Relaxed structures: Hg2GePbP4

In Hg2GePbP4, a fraction x of the Hg atoms was replaced by Mg. Every composition used one cell of 8 atoms with 2 of these sites, and the atoms and the lattice relaxed.

Hg2GePbP4 (I-4), relaxed in rVV10 (Quantum ESPRESSO):
{"group": "I-4", "cell": {"a": 5.957, "c": 11.697}, "sites": [["Ge", "2b", 0, 0, 0.5], ["Hg", "2a", 0, 0, 0], ["Hg", "2d", 0, 0.5, 0.75], ["P", "8g", 0.2275, 0.7614, 0.6158], ["Pb", "2c", 0, 0.5, 0.25]]}

Hg2GePbP4 (I-4), relaxed in rSCAN (VASP):
{"group": "I-4", "cell": {"a": 5.867, "c": 11.531}, "sites": [["Ge", "2b", 0, 0, 0.5], ["Hg", "2a", 0, 0, 0], ["Hg", "2d", 0, 0.5, 0.75], ["P", "8g", 0.227, 0.7608, 0.6156], ["Pb", "2c", 0, 0.5, 0.25]]}

Hg2GePbP4 (I-4), relaxed in MS1 (VASP):
{"group": "I-4", "cell": {"a": 5.85, "c": 11.542}, "sites": [["Ge", "2b", 0, 0, 0.5], ["Hg", "2a", 0, 0, 0], ["Hg", "2d", 0, 0.5, 0.75], ["P", "8g", 0.2278, 0.7606, 0.616], ["Pb", "2c", 0, 0.5, 0.25]]}

Hg2GePbP4 (I-4), relaxed in PBE0 (VASP):
{"group": "I-4", "cell": {"a": 5.846, "c": 11.448}, "sites": [["Ge", "2b", 0, 0, 0.5], ["Hg", "2a", 0, 0, 0], ["Hg", "2d", 0, 0.5, 0.75], ["P", "8g", 0.2293, 0.7633, 0.6165], ["Pb", "2c", 0, 0.5, 0.25]]}

Hg2GePbP4 (I-4), relaxed in HSE06 (VASP):
{"group": "I-4", "cell": {"a": 5.839, "c": 11.462}, "sites": [["Ge", "2b", 0, 0, 0.5], ["Hg", "2a", 0, 0, 0], ["Hg", "2d", 0, 0.5, 0.75], ["P", "8g", 0.2292, 0.7635, 0.6163], ["Pb", "2c", 0, 0.5, 0.25]]}

Hg2GePbP4 (I-4), relaxed in LDA (SIESTA):
{"group": "I-4", "cell": {"a": 5.783, "c": 11.482}, "sites": [["Ge", "2b", 0, 0, 0.5], ["Hg", "2a", 0, 0, 0], ["Hg", "2d", 0, 0.5, 0.75], ["P", "8g", 0.2288, 0.7552, 0.6162], ["Pb", "2c", 0, 0.5, 0.25]]}

MgHgGePbP4 (I-4), relaxed in PBEsol (GPAW):
{"group": "I-4", "cell": {"a": 5.867, "c": 11.241}, "sites": [["Ge", "2b", 0, 0, 0.5], ["Hg", "2d", 0, 0.5, 0.75], ["Mg", "2a", 0, 0, 0], ["P", "8g", 0.2307, 0.7598, 0.6149], ["Pb", "2c", 0, 0.5, 0.25]]}

MgHgGePbP4 (I-4), relaxed in rVV10 (Quantum ESPRESSO):
{"group": "I-4", "cell": {"a": 5.943, "c": 11.519}, "sites": [["Ge", "2b", 0, 0, 0.5], ["Hg", "2d", 0, 0.5, 0.75], ["Mg", "2a", 0, 0, 0], ["P", "8g", 0.2322, 0.7587, 0.6133], ["Pb", "2c", 0, 0.5, 0.25]]}

MgHgGePbP4 (I-4), relaxed in rSCAN (VASP):
{"group": "I-4", "cell": {"a": 5.881, "c": 11.329}, "sites": [["Ge", "2b", 0, 0, 0.5], ["Hg", "2d", 0, 0.5, 0.75], ["Mg", "2a", 0, 0, 0], ["P", "8g", 0.23, 0.7599, 0.6138], ["Pb", "2c", 0, 0.5, 0.25]]}

MgHgGePbP4 (I-4), relaxed in MS1 (VASP):
{"group": "I-4", "cell": {"a": 5.877, "c": 11.328}, "sites": [["Ge", "2b", 0, 0, 0.5], ["Hg", "2d", 0, 0.5, 0.75], ["Mg", "2a", 0, 0, 0], ["P", "8g", 0.2296, 0.761, 0.6147], ["Pb", "2c", 0, 0.5, 0.25]]}

MgHgGePbP4 (I-4), relaxed in PBE0 (VASP):
{"group": "I-4", "cell": {"a": 5.863, "c": 11.249}, "sites": [["Ge", "2b", 0, 0, 0.5], ["Hg", "2d", 0, 0.5, 0.75], ["Mg", "2a", 0, 0, 0], ["P", "8g", 0.2317, 0.7628, 0.6148], ["Pb", "2c", 0, 0.5, 0.25]]}

MgHgGePbP4 (I-4), relaxed in HSE06 (VASP):
{"group": "I-4", "cell": {"a": 5.867, "c": 11.267}, "sites": [["Ge", "2b", 0, 0, 0.5], ["Hg", "2d", 0, 0.5, 0.75], ["Mg", "2a", 0, 0, 0], ["P", "8g", 0.2315, 0.7626, 0.6147], ["Pb", "2c", 0, 0.5, 0.25]]}

MgHgGePbP4 (I-4), relaxed in LDA (SIESTA):
{"group": "I-4", "cell": {"a": 5.838, "c": 11.213}, "sites": [["Ge", "2b", 0, 0, 0.5], ["Hg", "2d", 0, 0.5, 0.75], ["Mg", "2a", 0, 0, 0], ["P", "8g", 0.2296, 0.757, 0.6152], ["Pb", "2c", 0, 0.5, 0.25]]}

Mg2GePbP4 (I-4), relaxed in rSCAN (VASP):
{"group": "I-4", "cell": {"a": 5.848, "c": 11.331}, "sites": [["Ge", "2b", 0, 0, 0.5], ["Mg", "2a", 0, 0, 0], ["Mg", "2d", 0, 0.5, 0.75], ["P", "8g", 0.2266, 0.7584, 0.6155], ["Pb", "2c", 0, 0.5, 0.25]]}

Mg2GePbP4 (I-4), relaxed in MS1 (VASP):
{"group": "I-4", "cell": {"a": 5.851, "c": 11.355}, "sites": [["Ge", "2b", 0, 0, 0.5], ["Mg", "2a", 0, 0, 0], ["Mg", "2d", 0, 0.5, 0.75], ["P", "8g", 0.2274, 0.7606, 0.6158], ["Pb", "2c", 0, 0.5, 0.25]]}

Mg2GePbP4 (I-4), relaxed in HSE06 (VASP):
{"group": "I-4", "cell": {"a": 5.84, "c": 11.266}, "sites": [["Ge", "2b", 0, 0, 0.5], ["Mg", "2a", 0, 0, 0], ["Mg", "2d", 0, 0.5, 0.75], ["P", "8g", 0.2285, 0.7614, 0.6162], ["Pb", "2c", 0, 0.5, 0.25]]}
